Relaxed structures: LiTaO3

In LiTaO3, a fraction x of the Ta atoms was replaced by Nb. Every composition used one cell of 10 atoms with 2 of these sites, and the atoms and the lattice relaxed.

LiTaO3 (P-1), relaxed in r2SCAN:
{"group": "P-1", "cell": {"a": 5.082, "b": 5.159, "c": 5.316, "alpha": 77.23, "beta": 64.99, "gamma": 79.46}, "sites": [["Li", "2i", 0.2044, 0.456, 0.1638], ["O", "2i", 0.0265, 0.7714, 0.9436], ["O", "2i", 0.3309, 0.197, 0.4551], ["O", "2i", 0.4552, 0.7588, 0.1064], ["Ta", "2i", 0.3287, 0.0208, 0.8138]]}

LiTaO3 (P-1), relaxed in r2SCAN+D3(BJ):
{"group": "P-1", "cell": {"a": 5.059, "b": 5.103, "c": 5.304, "alpha": 77.78, "beta": 64.79, "gamma": 78.94}, "sites": [["Li", "2i", 0.201, 0.4596, 0.1677], ["O", "2i", 0.0288, 0.7701, 0.9371], ["O", "2i", 0.3267, 0.2008, 0.4582], ["O", "2i", 0.4535, 0.7577, 0.1069], ["Ta", "2i", 0.3292, 0.0207, 0.8137]]}

Li2TaNbO6 (P1), relaxed in PBEsol:
10
Lattice="5.0706 -0.0033 -0.0091 0.8965 5.0949 0.0126 2.2231 0.8532 4.7398" pbc="T T T"
O 5.263 1.212 0.234
O 3.228 3.946 0.516
Li 1.805 2.446 0.755
Ta 4.702 5.137 0.895
O 2.867 1.368 2.138
O 5.33 4.563 2.606
Nb 3.491 0.809 3.85
Li 6.379 3.512 3.979
O 4.958 1.991 4.228
O 2.928 4.74 4.516

Li2TaNbO6 (P1), relaxed in r2SCAN+D3(BJ):
10
Lattice="5.0545 0.0259 -0.0009 0.9228 5.0251 -0.0358 2.2286 0.807 4.7445" pbc="T T T"
O 5.257 1.233 0.277
O 3.234 3.897 0.482
Li 1.815 2.445 0.763
Ta 4.717 5.07 0.856
O 2.859 1.37 2.153
O 5.355 4.473 2.55
Nb 3.491 0.789 3.854
Li 6.383 3.427 3.938
O 4.971 1.953 4.228
O 2.948 4.632 4.438

LiNbO3 (P-1), relaxed in r2SCAN:
{"group": "P-1", "cell": {"a": 5.077, "b": 5.169, "c": 5.314, "alpha": 76.49, "beta": 65.64, "gamma": 80.08}, "sites": [["Li", "2i", 0.2086, 0.4533, 0.1594], ["Nb", "2i", 0.3254, 0.029, 0.8113], ["O", "2i", 0.0259, 0.7705, 0.9496], ["O", "2i", 0.3318, 0.1949, 0.452], ["O", "2i", 0.4577, 0.7572, 0.1068]]}

LiNbO3 (P-1), relaxed in PBEsol:
{"group": "P-1", "cell": {"a": 5.065, "b": 5.172, "c": 5.301, "alpha": 76.26, "beta": 65.6, "gamma": 80.39}, "sites": [["Li", "2i", 0.2082, 0.451, 0.1579], ["Nb", "2i", 0.3266, 0.0262, 0.8115], ["O", "2i", 0.0244, 0.7701, 0.9526], ["O", "2i", 0.3328, 0.1934, 0.4502], ["O", "2i", 0.457, 0.7569, 0.1077]]}

LiNbO3 (P-1), relaxed in r2SCAN+D3(BJ):
{"group": "P-1", "cell": {"a": 5.052, "b": 5.114, "c": 5.302, "alpha": 76.94, "beta": 65.4, "gamma": 79.59}, "sites": [["Li", "2i", 0.2059, 0.4561, 0.1627], ["Nb", "2i", 0.3259, 0.0297, 0.8111], ["O", "2i", 0.0277, 0.7694, 0.9434], ["O", "2i", 0.328, 0.1983, 0.4542], ["O", "2i", 0.4553, 0.7561, 0.1078]]}
